Relaxed structures: CdHg3SeTe3

In CdHg3SeTe3, one Se atom in 4 was replaced by As, Br or Sb. All runs used one cell of 32 atoms, in which the atoms and the lattice relaxed.

CdHg3SeTe3 (R3m), relaxed in r2SCAN+D4:
{"group": "R3m", "cell": {"a": 9.102, "c": 11.181}, "sites": [["Cd", "3a", 0, 0, 0.9826], ["Hg", "9b", 0.1689, 0.3378, 0.3388], ["Se", "3a", 0, 0, 0.7456], ["Te", "9b", 0.0053, 0.5027, 0.7518]]}

As substituting for Se in CdHg3SeTe3 (R3m), 1 in 4, relaxed in r2SCAN:
{"group": "R3m", "cell": {"a": 18.271, "c": 11.186}, "sites": [["As", "3a", 0, 0, 0.2405], ["Cd", "3a", 0, 0, 0.0059], ["Cd", "9b", 0.0013, 0.5006, 0.0127], ["Hg", "9b", 0.0846, 0.1693, 0.6596], ["Hg", "9b", 0.1508, 0.0754, 0.3245], ["Hg", "18c", 0.0864, 0.4152, 0.6676], ["Se", "9b", 0.1668, 0.3336, 0.5852], ["Te", "9b", 0.0833, 0.1665, 0.9137], ["Te", "9b", 0.1695, 0.0848, 0.5801], ["Te", "18c", 0.0839, 0.4165, 0.9201]]}

As substituting for Se in CdHg3SeTe3 (R3m), 1 in 4, relaxed in PBEsol:
{"group": "R3m", "cell": {"a": 18.094, "c": 11.082}, "sites": [["As", "3a", 0, 0, 0.7576], ["Cd", "3a", 0, 0, 0.9923], ["Cd", "9b", 0.1673, 0.3346, 0.321], ["Hg", "9b", 0.0762, 0.1523, 0.6747], ["Hg", "9b", 0.1696, 0.0848, 0.34], ["Hg", "18c", 0.0044, 0.2514, 0.9998], ["Se", "9b", 0.0003, 0.5001, 0.748], ["Te", "9b", 0.0847, 0.1695, 0.4197], ["Te", "9b", 0.1662, 0.0831, 0.0861], ["Te", "18c", 0.0007, 0.25, 0.7471]]}

As substituting for Se in CdHg3SeTe3 (R3m), 1 in 4, relaxed in r2SCAN+D4:
{"group": "R3m", "cell": {"a": 18.189, "c": 11.138}, "sites": [["As", "3a", 0, 0, 0.7598], ["Cd", "3a", 0, 0, 0.9944], ["Cd", "9b", 0.1674, 0.3347, 0.3204], ["Hg", "9b", 0.0755, 0.151, 0.6756], ["Hg", "9b", 0.1692, 0.0846, 0.3408], ["Hg", "18c", 0.0044, 0.2513, 0.9988], ["Se", "9b", 0.0004, 0.5002, 0.7479], ["Te", "9b", 0.0849, 0.1697, 0.4201], ["Te", "9b", 0.1665, 0.0833, 0.0867], ["Te", "18c", 0.0008, 0.2502, 0.7464]]}

Br substituting for Se in CdHg3SeTe3 (R3m), 1 in 4, relaxed in r2SCAN:
{"group": "R3m", "cell": {"a": 18.471, "c": 11.298}, "sites": [["Br", "3a", 0, 0, 0.2466], ["Cd", "3a", 0, 0, 0.0089], ["Cd", "9b", 0.1669, 0.3338, 0.3516], ["Hg", "9b", 0.0865, 0.173, 0.6616], ["Hg", "9b", 0.1966, 0.0983, 0.3435], ["Hg", "18c", 0.0856, 0.4153, 0.6563], ["Se", "9b", 0.167, 0.3339, 0.5867], ["Te", "9b", 0.0823, 0.1647, 0.9148], ["Te", "9b", 0.168, 0.084, 0.5871], ["Te", "18c", 0.0046, 0.2546, 0.2451]]}

Br substituting for Se in CdHg3SeTe3 (R3m), 1 in 4, relaxed in PBEsol:
{"group": "R3m", "cell": {"a": 18.299, "c": 11.109}, "sites": [["Br", "3a", 0, 0, 0.252], ["Cd", "3a", 0, 0, 0.0093], ["Cd", "9b", 0.1671, 0.3341, 0.3519], ["Hg", "9b", 0.0861, 0.1722, 0.6612], ["Hg", "9b", 0.1901, 0.095, 0.3397], ["Hg", "18c", 0.0846, 0.4148, 0.6549], ["Se", "9b", 0.1669, 0.3338, 0.5889], ["Te", "9b", 0.0823, 0.1645, 0.9164], ["Te", "9b", 0.168, 0.084, 0.5876], ["Te", "18c", 0.0052, 0.2542, 0.2453]]}

Br substituting for Se in CdHg3SeTe3 (R3m), 1 in 4, relaxed in r2SCAN+D4:
{"group": "R3m", "cell": {"a": 18.383, "c": 11.231}, "sites": [["Br", "3a", 0, 0, 0.2505], ["Cd", "3a", 0, 0, 0.0112], ["Cd", "9b", 0.1671, 0.3342, 0.3526], ["Hg", "9b", 0.0863, 0.1726, 0.6616], ["Hg", "9b", 0.1946, 0.0973, 0.342], ["Hg", "18c", 0.0848, 0.4151, 0.6551], ["Se", "9b", 0.167, 0.3339, 0.5879], ["Te", "9b", 0.0821, 0.1643, 0.9154], ["Te", "9b", 0.1679, 0.084, 0.587], ["Te", "18c", 0.0053, 0.2544, 0.2446]]}

Sb substituting for Se in CdHg3SeTe3 (R3m), 1 in 4, relaxed in r2SCAN:
{"group": "R3m", "cell": {"a": 18.346, "c": 11.235}, "sites": [["Cd", "3a", 0, 0, 0.0086], ["Cd", "9b", 0.1676, 0.3352, 0.3204], ["Hg", "9b", 0.0794, 0.1588, 0.6705], ["Hg", "9b", 0.1704, 0.0852, 0.3414], ["Hg", "18c", 0.0054, 0.2514, 0.9987], ["Sb", "3a", 0, 0, 0.7606], ["Se", "9b", 0.0004, 0.5002, 0.7487], ["Te", "9b", 0.085, 0.1699, 0.4164], ["Te", "9b", 0.1684, 0.0842, 0.0881], ["Te", "18c", 0.0004, 0.2518, 0.747]]}

Sb substituting for Se in CdHg3SeTe3 (R3m), 1 in 4, relaxed in PBEsol:
{"group": "R3m", "cell": {"a": 18.168, "c": 11.129}, "sites": [["Cd", "3a", 0, 0, 0.0065], ["Cd", "9b", 0.1676, 0.3352, 0.3206], ["Hg", "9b", 0.0802, 0.1604, 0.6699], ["Hg", "9b", 0.1706, 0.0853, 0.3408], ["Hg", "18c", 0.0053, 0.2515, 0.9996], ["Sb", "3a", 0, 0, 0.7587], ["Se", "9b", 0.0004, 0.5002, 0.7486], ["Te", "9b", 0.0849, 0.1698, 0.4163], ["Te", "9b", 0.168, 0.084, 0.0877], ["Te", "18c", 0.0003, 0.2516, 0.7475]]}

Sb substituting for Se in CdHg3SeTe3 (R3m), 1 in 4, relaxed in r2SCAN+D4:
{"group": "R3m", "cell": {"a": 18.264, "c": 11.187}, "sites": [["Cd", "3a", 0, 0, 0.009], ["Cd", "9b", 0.1677, 0.3354, 0.3203], ["Hg", "9b", 0.0795, 0.159, 0.6706], ["Hg", "9b", 0.1704, 0.0852, 0.3419], ["Hg", "18c", 0.0054, 0.2512, 0.9984], ["Sb", "3a", 0, 0, 0.761], ["Se", "9b", 0.0005, 0.5003, 0.7486], ["Te", "9b", 0.085, 0.1701, 0.4165], ["Te", "9b", 0.1684, 0.0842, 0.0884], ["Te", "18c", 0.0005, 0.2519, 0.7467]]}
